Relaxed structures: Ta3TiC4

In Ta3TiC4, every Ti atom was replaced by Nb or Hf. Each began in the structure of Ta3TiC4, and the atoms and the lattice relaxed within its symmetry.

Ta3TiC4 (P4/mmm), relaxed in r2SCAN:
{"group": "P4/mmm", "cell": {"a": 3.136, "c": 8.865}, "sites": [["C", "1c", 0.5, 0.5, 0], ["C", "1d", 0.5, 0.5, 0.5], ["C", "2g", 0, 0, 0.2473], ["Ta", "1b", 0, 0, 0.5], ["Ta", "2h", 0.5, 0.5, 0.2425], ["Ti", "1a", 0, 0, 0]]}

Ta3NbC4 (P4/mmm), relaxed in r2SCAN:
{"group": "P4/mmm", "cell": {"a": 3.16, "c": 8.925}, "sites": [["C", "1c", 0.5, 0.5, 0], ["C", "1d", 0.5, 0.5, 0.5], ["C", "2g", 0, 0, 0.2514], ["Nb", "1a", 0, 0, 0], ["Ta", "1b", 0, 0, 0.5], ["Ta", "2h", 0.5, 0.5, 0.2486]]}

Ta3HfC4 (P4/mmm), held on the lattice of Ta3TiC4, relaxed in r2SCAN:
{"group": "P4/mmm", "cell": {"a": 3.136, "c": 8.865}, "sites": [["C", "1c", 0.5, 0.5, 0], ["C", "1d", 0.5, 0.5, 0.5], ["C", "2g", 0, 0, 0.2532], ["Hf", "1a", 0, 0, 0], ["Ta", "1b", 0, 0, 0.5], ["Ta", "2h", 0.5, 0.5, 0.2505]]}
